Ti3CuAg2S8 (R-3m)

This crystal was modelled from Ti3Cu3S8 (R-3m) by replacing 66.7% of the Cu by Ag in an ordered pattern.

Structure relaxed by PBEsol in a DFT program. Relaxed separately: the hybrid HISS+SOC, the machine-learned potential PET-MAD-S 1.6 and r2SCAN.

Computing times, on virtual CPUs of a shared AMD EPYC server
Method | k-points | One run
PBEsol | 6×6×6 | 48 s on 1 CPU
r2SCAN | 6×6×6 | 50 s on 1 CPU
HISS+SOC | 6×6×6 | 4.9 min on 16 CPUs
PET-MAD-S 1.6 | n/a | under 1 s on 1 CPU
PBEsol+DMFT (w2dynamics) | 6×6×6 | not given
One run is the wall time to compute the 14-atom cell from scratch, at fixed geometry with those k-points, plus any analysis of its bands, orbitals and charges, which differs between methods. DMFT's k-points and times are for primitive cells, which can have fewer atoms, and one run covers its bands and all the iterations of its loop.

The formation energy's elemental references include the S8 molecule. HISS+SOC tends to make a metal's bands too wide and its moments too large, so a GGA is often nearer to measurement. HISS is a doubly range-separated hybrid on PBE, with exact exchange only at middle range. The density of states is a broadened average over interpolated bands, and can be 20% or more from the value at the Fermi level itself.

Trigonal, R-3m (No. 166, hexagonal axes), with a = 7.077 Å, c = 18.061 Å
S 6c (0, 0, 0.2412), 18h (0.1493, 0.2985, 0.0882)
Ti 9d (0, 1/2, 1/2)
Cu 3a (0, 0, 0)
Ag 6c (0, 0, 0.3757)

Property | PBEsol | HISS+SOC | PET-MAD-S 1.6 | r2SCAN
Formation energy (eV/atom) | −0.890 | n/a | −1.042 | −1.017
Volume per atom (Å³) | 18.65 | 19.39 | 19.37 | 19.38
Bulk modulus (GPa) | 90 | n/a | 84 | n/a
Density of states within 0.4 eV of E_F (states/eV per atom) | 0.38 | 0.24 | n/a | 0.33
Shear modulus (GPa) | 16 | n/a | 10 | n/a
Debye temperature from elasticity (K) | 244 | n/a | 198 | n/a

It has no band gap in PBEsol, and the states at the Fermi level are mainly S p and Ti d. It has none in HISS+SOC either. Dynamical mean-field theory (PBEsol+DMFT in w2dynamics; U = 9.4 eV and J = 0.98 eV on Cu d; U = 3.7 eV and J = 0.57 eV on Ti d; a static U of 3 eV on S p) describes the paramagnet at 600 K. Such results depend on U and J, and some true Mott insulators stay metals. The paramagnet is a Fermi liquid. It has a mass enhancement of 1.0 and no large unscreened d moment.

At 0 K, PBEsol finds no imaginary vibration at the zone centre, though r2SCAN finds almost no stiffness against one strain. Its PBEsol energy of mixing from Ti3Cu3S8 and Ti3Ag3S8 in the R-3m structure is +14 meV/atom.